Relaxed structures: Sr2ZrTiO6

In Sr2ZrTiO6, every Ti atom was replaced by Nb, Ru or Sn. Each began in the structure of Sr2ZrTiO6, and the atoms and the lattice relaxed within its symmetry.

Sr2ZrTiO6 (Pmm2), unstable to distortion according to a learned potential, relaxed in PBE (VASP):
{"group": "Pmm2", "cell": {"a": 4.06, "b": 8.034, "c": 4.179}, "sites": [["O", "1a", 0, 0, 0.4511], ["O", "1b", 0, 0.5, 0.4401], ["O", "1c", 0.5, 0, 0.9351], ["O", "1d", 0.5, 0.5, 0.9743], ["O", "2g", 0, 0.2381, 0.9568], ["Sr", "2h", 0.5, 0.2375, 0.379], ["Ti", "1a", 0, 0, 0.8863], ["Zr", "1b", 0, 0.5, 0.9213]]}

Sr2ZrNbO6 (P4/mmm), unstable to distortion according to a learned potential, relaxed in PBE (VASP):
{"group": "P4/mmm", "cell": {"a": 4.117, "c": 8.249}, "sites": [["Nb", "1a", 0, 0, 0], ["O", "2e", 0, 0.5, 0.5], ["O", "2f", 0, 0.5, 0], ["O", "2g", 0, 0, 0.2447], ["Sr", "2h", 0.5, 0.5, 0.248], ["Zr", "1b", 0, 0, 0.5]]}

Sr2ZrSnO6 (Pmm2), unstable to distortion according to a learned potential, relaxed in PBE (VASP):
{"group": "Pmm2", "cell": {"a": 4.154, "b": 8.243, "c": 4.158}, "sites": [["O", "1a", 0, 0, 0.4276], ["O", "1b", 0, 0.5, 0.4311], ["O", "1c", 0.5, 0, 0.9327], ["O", "1d", 0.5, 0.5, 0.9432], ["O", "2g", 0, 0.2475, 0.9326], ["Sn", "1a", 0, 0, 0.9256], ["Sr", "2h", 0.5, 0.2456, 0.4141], ["Zr", "1b", 0, 0.5, 0.9263]]}
